Relaxed structures: HfZr3O8

In HfZr3O8, every Hf atom was replaced by Si, Ge or Nb. Each began in the structure of HfZr3O8, and the atoms and the lattice relaxed within its symmetry.

SiZr3O8 (R-3m), unstable to distortion according to a learned potential, relaxed in PBEsol (Quantum ESPRESSO):
{"group": "R-3m", "cell": {"a": 3.565, "c": 33.094}, "sites": [["O", "6c", 0, 0, 0.053], ["O", "6c", 0, 0, 0.1888], ["O", "6c", 0, 0, 0.3194], ["O", "6c", 0, 0, 0.4324], ["Si", "3a", 0, 0, 0], ["Zr", "3b", 0, 0, 0.5], ["Zr", "6c", 0, 0, 0.2565]]}

GeZr3O8 (R-3m), held on the lattice of HfZr3O8, relaxed in PBEsol (Quantum ESPRESSO):
{"group": "R-3m", "cell": {"a": 3.575, "c": 35.032}, "sites": [["Ge", "3a", 0, 0, 0], ["O", "6c", 0, 0, 0.0576], ["O", "6c", 0, 0, 0.1884], ["O", "6c", 0, 0, 0.3155], ["O", "6c", 0, 0, 0.4353], ["Zr", "3b", 0, 0, 0.5], ["Zr", "6c", 0, 0, 0.2532]]}
